Relaxed structures: Ti23PdIr8

A second Pd atom was put on Ti sites at different distances from the first, in Pd-doped Ti3Ir. All runs used one cell of 32 atoms, in which the atoms and the lattice relaxed.

Ti23PdIr8 (I-4m2), relaxed in r2SCAN:
{"group": "I-4m2", "cell": {"a": 9.942, "c": 10.048}, "sites": [["Ir", "8i", 0, 0.2472, 0.8771], ["Ir", "8i", 0, 0.251, 0.3761], ["Pd", "2d", 0, 0.5, 0.75], ["Ti", "2a", 0, 0, 0], ["Ti", "2b", 0, 0, 0.5], ["Ti", "2c", 0, 0.5, 0.25], ["Ti", "4e", 0, 0, 0.2496], ["Ti", "4f", 0, 0.5, 0.5041], ["Ti", "16j", 0.1248, 0.2511, 0.6256], ["Ti", "16j", 0.1253, 0.2521, 0.1239]]}

Ti23PdIr8 (I-4m2), relaxed in PBEsol:
{"group": "I-4m2", "cell": {"a": 9.861, "c": 9.974}, "sites": [["Ir", "8i", 0, 0.248, 0.8772], ["Ir", "8i", 0, 0.2507, 0.3756], ["Pd", "2d", 0, 0.5, 0.75], ["Ti", "2a", 0, 0, 0], ["Ti", "2b", 0, 0, 0.5], ["Ti", "2c", 0, 0.5, 0.25], ["Ti", "4e", 0, 0, 0.2499], ["Ti", "4f", 0, 0.5, 0.5031], ["Ti", "16j", 0.1245, 0.2514, 0.6253], ["Ti", "16j", 0.1255, 0.2512, 0.1242]]}

Ti23PdIr8 (I-4m2), relaxed in r2SCAN+SOC:
{"group": "I-4m2", "cell": {"a": 9.944, "c": 10.035}, "sites": [["Ir", "8i", 0, 0.2472, 0.8771], ["Ir", "8i", 0, 0.251, 0.3761], ["Pd", "2d", 0, 0.5, 0.75], ["Ti", "2a", 0, 0, 0], ["Ti", "2b", 0, 0, 0.5], ["Ti", "2c", 0, 0.5, 0.25], ["Ti", "4e", 0, 0, 0.2497], ["Ti", "4f", 0, 0.5, 0.5039], ["Ti", "16j", 0.1249, 0.2512, 0.6257], ["Ti", "16j", 0.1253, 0.2522, 0.1239]]}

Ti11PdIr4 (Immm), close pair, relaxed in r2SCAN:
{"group": "Immm", "cell": {"a": 9.86, "b": 9.971, "c": 10.075}, "sites": [["Ir", "4g", 0, 0.2484, 0], ["Ir", "4h", 0, 0.2586, 0.5], ["Ir", "8m", 0.245, 0.5, 0.2521], ["Pd", "4i", 0, 0, 0.3692], ["Ti", "4i", 0, 0, 0.1284], ["Ti", "4j", 0, 0.5, 0.1228], ["Ti", "4j", 0, 0.5, 0.375], ["Ti", "8n", 0.2365, 0.121, 0.5], ["Ti", "8n", 0.2453, 0.1267, 0], ["Ti", "16o", 0.1262, 0.248, 0.2502]]}

Ti11PdIr4 (Immm), close pair, relaxed in PBEsol:
{"group": "Immm", "cell": {"a": 9.795, "b": 9.874, "c": 10.005}, "sites": [["Ir", "4g", 0, 0.2485, 0], ["Ir", "4h", 0, 0.2571, 0.5], ["Ir", "8m", 0.2459, 0.5, 0.2523], ["Pd", "4i", 0, 0, 0.3695], ["Ti", "4i", 0, 0, 0.1278], ["Ti", "4j", 0, 0.5, 0.1227], ["Ti", "4j", 0, 0.5, 0.3747], ["Ti", "8n", 0.2377, 0.1212, 0.5], ["Ti", "8n", 0.2471, 0.1268, 0], ["Ti", "16o", 0.1259, 0.2483, 0.2502]]}

Ti11PdIr4 (C2), middle pair, relaxed in r2SCAN:
{"group": "C2", "cell": {"a": 9.905, "b": 14.12, "c": 8.622, "beta": 124.86}, "sites": [["Ir", "4c", 0.0004, 0.0014, 0.2547], ["Ir", "4c", 0.0056, 0.5012, 0.2539], ["Ir", "4c", 0.2487, 0.7494, 0.7517], ["Ir", "4c", 0.2488, 0.7484, 0.249], ["Pd", "4c", 0.1913, 0.9388, 0.1253], ["Ti", "2a", 0, 0.1202, 0], ["Ti", "2a", 0, 0.6261, 0], ["Ti", "2b", 0, 0.3763, 0.5], ["Ti", "2b", 0, 0.8727, 0.5], ["Ti", "4c", 0.0594, 0.6863, 0.3721], ["Ti", "4c", 0.0621, 0.3129, 0.8735], ["Ti", "4c", 0.0622, 0.8146, 0.8807], ["Ti", "4c", 0.0654, 0.187, 0.3735], ["Ti", "4c", 0.1874, 0.5619, 0.6292], ["Ti", "4c", 0.1881, 0.0617, 0.6224], ["Ti", "4c", 0.1896, 0.4365, 0.1271], ["Ti", "4c", 0.2462, 0.875, 0.4927], ["Ti", "4c", 0.2497, 0.6274, 0]]}

Ti11PdIr4 (C2), middle pair, relaxed in PBEsol:
{"group": "C2", "cell": {"a": 9.829, "b": 14.022, "c": 8.551, "beta": 124.86}, "sites": [["Ir", "4c", 0.0007, 0.001, 0.7542], ["Ir", "4c", 0.0046, 0.5015, 0.7532], ["Ir", "4c", 0.2487, 0.7496, 0.251], ["Ir", "4c", 0.249, 0.7482, 0.7487], ["Pd", "4c", 0.1915, 0.9384, 0.6257], ["Ti", "2a", 0, 0.377, 0], ["Ti", "2a", 0, 0.8736, 0], ["Ti", "2b", 0, 0.1203, 0.5], ["Ti", "2b", 0, 0.6252, 0.5], ["Ti", "4c", 0.0604, 0.6868, 0.8729], ["Ti", "4c", 0.0615, 0.8139, 0.3798], ["Ti", "4c", 0.0627, 0.3127, 0.3742], ["Ti", "4c", 0.0644, 0.1873, 0.8735], ["Ti", "4c", 0.1877, 0.0619, 0.1231], ["Ti", "4c", 0.1879, 0.5623, 0.1281], ["Ti", "4c", 0.1898, 0.4364, 0.6264], ["Ti", "4c", 0.2473, 0.8754, 0.9942], ["Ti", "4c", 0.2498, 0.1266, 0.5002]]}

Ti11PdIr4 (Cc), far pair, relaxed in r2SCAN:
{"group": "Cc", "cell": {"a": 9.908, "b": 14.138, "c": 8.623, "beta": 124.98}, "sites": [["Ir", "4a", 0.0022, 0.0025, 0.5016], ["Ir", "4a", 0.2459, 0.2514, 0.9983], ["Ir", "4a", 0.2538, 0.25, 0.4968], ["Ir", "4a", 0.4994, 0.0026, 0.5019], ["Pd", "4a", 0.4364, 0.1859, 0.8762], ["Ti", "4a", 0.0024, 0.1256, 0.2527], ["Ti", "4a", 0.0585, 0.1909, 0.6212], ["Ti", "4a", 0.0631, 0.3119, 0.1271], ["Ti", "4a", 0.1854, 0.062, 0.8731], ["Ti", "4a", 0.1873, 0.4373, 0.3761], ["Ti", "4a", 0.2512, 0.3737, 0.7503], ["Ti", "4a", 0.2518, 0.1239, 0.2528], ["Ti", "4a", 0.313, 0.4375, 0.1246], ["Ti", "4a", 0.3133, 0.0647, 0.6266], ["Ti", "4a", 0.4375, 0.3128, 0.3736], ["Ti", "4a", 0.4987, 0.1243, 0.2473]]}

Ti11PdIr4 (Cc), far pair, relaxed in PBEsol:
{"group": "Cc", "cell": {"a": 9.83, "b": 14.027, "c": 8.562, "beta": 124.99}, "sites": [["Ir", "4a", 0.0016, 0.0016, 0.5013], ["Ir", "4a", 0.2472, 0.2513, 0.9995], ["Ir", "4a", 0.253, 0.2494, 0.4973], ["Ir", "4a", 0.4991, 0.0023, 0.5005], ["Pd", "4a", 0.4366, 0.1861, 0.8761], ["Ti", "4a", 0.0015, 0.1259, 0.2525], ["Ti", "4a", 0.0605, 0.1899, 0.6225], ["Ti", "4a", 0.062, 0.3123, 0.1266], ["Ti", "4a", 0.1864, 0.0621, 0.8732], ["Ti", "4a", 0.1864, 0.4372, 0.3758], ["Ti", "4a", 0.2513, 0.3736, 0.7506], ["Ti", "4a", 0.2516, 0.1245, 0.2524], ["Ti", "4a", 0.3124, 0.4375, 0.1243], ["Ti", "4a", 0.3129, 0.0636, 0.6258], ["Ti", "4a", 0.4378, 0.3128, 0.3744], ["Ti", "4a", 0.4996, 0.1253, 0.2474]]}

Ti11PdIr4 (Cc), far pair, relaxed in r2SCAN+SOC:
{"group": "Cc", "cell": {"a": 9.911, "b": 14.132, "c": 8.622, "beta": 125.02}, "sites": [["Ir", "4a", 0.0004, 0.0027, 0.4981], ["Ir", "4a", 0.2463, 0.25, 0.5034], ["Ir", "4a", 0.2542, 0.2513, 0.0018], ["Ir", "4a", 0.4978, 0.0025, 0.4985], ["Pd", "4a", 0.0635, 0.186, 0.1238], ["Ti", "4a", 0.0014, 0.1242, 0.7531], ["Ti", "4a", 0.0626, 0.3127, 0.6267], ["Ti", "4a", 0.1867, 0.4376, 0.8752], ["Ti", "4a", 0.187, 0.0646, 0.3735], ["Ti", "4a", 0.2485, 0.1237, 0.7476], ["Ti", "4a", 0.2489, 0.3736, 0.2498], ["Ti", "4a", 0.3127, 0.4373, 0.6236], ["Ti", "4a", 0.3141, 0.062, 0.1266], ["Ti", "4a", 0.4373, 0.312, 0.8732], ["Ti", "4a", 0.4411, 0.1908, 0.3782], ["Ti", "4a", 0.4975, 0.1258, 0.747]]}
